Relaxed structures: NbWO4

Films of NbWO4 with (100) faces were cut to different thicknesses. Each has the bulk's composition, and bare surfaces. Indices refer to the conventional cell of the ordered crystal (Cmmm). On the tetragonal axes of the simpler crystal in which Nb and W aren't told apart, (100) is of the type {110}. The in-plane lattice was held at the bulk's, and all atoms relaxed.

NbWO4 (Cmmm), relaxed in LDA (VASP):
{"group": "Cmmm", "cell": {"a": 6.942, "b": 6.998, "c": 2.752}, "sites": [["Nb", "2a", 0, 0, 0], ["O", "4h", 0.2194, 0, 0.5], ["O", "4i", 0, 0.2876, 0], ["W", "2c", 0, 0.5, 0.5]]}

The (100) surface of NbWO4 (Cmmm), 3.5 Å film, relaxed in LDA (VASP):
6
Lattice="6.9982 0 0 0 2.7526 0 0 0 16.0474" pbc="T T F"
O 3.499 1.376 6.708
O 1.408 0 8.024
Nb 3.499 0 8.024
O 5.59 0 8.024
W 0 1.376 8.024
O 3.499 1.376 9.34

The (100) surface of NbWO4 (Cmmm), 6.9 Å film, relaxed in LDA (VASP):
12
Lattice="6.9982 0 0 0 2.7526 0 0 0 19.5188" pbc="T T F"
O 3.499 1.376 6.339
Nb 3.499 0 7.67
O 1.406 0 7.922
O 5.592 0 7.922
W 0 1.376 8.384
O 3.499 1.376 9.276
O 0 1.376 10.243
W 3.499 1.376 11.135
O 2.093 0 11.597
O 4.905 0 11.597
Nb 0 0 11.849
O 0 1.376 13.18

The (100) surface of NbWO4 (Cmmm), 10.4 Å film, relaxed in LDA (VASP):
18
Lattice="6.9982 0 0 0 2.7526 0 0 0 22.9903" pbc="T T F"
O 3.499 1.376 6.624
O 1.438 0 7.842
O 5.56 0 7.842
Nb 3.499 0 7.93
W 0 1.376 8.133
O 3.499 1.376 9.477
O 0 1.376 9.975
Nb 0 0 11.495
O 2.009 0 11.495
O 4.99 0 11.495
W 3.499 1.376 11.495
O 0 1.376 13.015
O 3.499 1.376 13.513
W 0 1.376 14.857
O 1.438 0 15.148
Nb 3.499 0 15.06
O 5.56 0 15.148
O 3.499 1.376 16.366

The (100) surface of NbWO4 (Cmmm), 13.9 Å film, relaxed in LDA (VASP):
24
Lattice="6.9982 0 0 0 2.7526 0 0 0 26.4617" pbc="T T F"
O 3.499 1.376 6.467
Nb 3.499 0 7.78
O 1.404 0 7.858
O 5.594 0 7.858
W 0 1.376 8.279
O 3.499 1.376 9.317
O 0 1.376 10.11
W 3.499 1.376 11.302
O 2.003 0 11.406
O 4.995 0 11.406
Nb 0 0 11.691
O 0 1.376 13.194
O 3.499 1.376 13.268
Nb 3.499 0 14.77
O 1.496 0 15.056
O 5.502 0 15.056
W 0 1.376 15.16
O 3.499 1.376 16.352
O 0 1.376 17.145
W 3.499 1.376 18.183
O 2.095 0 18.603
O 4.903 0 18.603
Nb 0 0 18.682
O 0 1.376 19.995
